Relaxed structures: TiO2

In TiO2, every Ti atom was replaced by Si, Ge or Hf. Each began in the structure of TiO2, and the atoms and the lattice relaxed within its symmetry.

SiO2 (I41/amd), relaxed in PBEsol+U (Quantum ESPRESSO):
{"group": "I4_1/amd", "origin": 2, "cell": {"a": 3.502, "c": 8.446}, "sites": [["O", "8e", 0, 0.25, 0.1663], ["Si", "4b", 0, 0.25, 0.375]]}

GeO2 (I41/amd), relaxed in PBEsol+U (Quantum ESPRESSO):
{"group": "I4_1/amd", "origin": 2, "cell": {"a": 3.726, "c": 9.089}, "sites": [["Ge", "4a", 0, 0.25, 0.875], ["O", "8e", 0, 0.25, 0.0814]]}

HfO2 (I41/amd), relaxed in PBEsol+U (Quantum ESPRESSO):
{"group": "I4_1/amd", "origin": 2, "cell": {"a": 3.987, "c": 10.505}, "sites": [["Hf", "4b", 0, 0.25, 0.375], ["O", "8e", 0, 0.25, 0.1728]]}

GeO2 (I41/amd), held on the lattice of TiO2, relaxed in PBEsol+U (Quantum ESPRESSO):
{"group": "I4_1/amd", "origin": 2, "cell": {"a": 3.799, "c": 9.588}, "sites": [["Ge", "4b", 0, 0.25, 0.375], ["O", "8e", 0, 0.25, 0.1744]]}
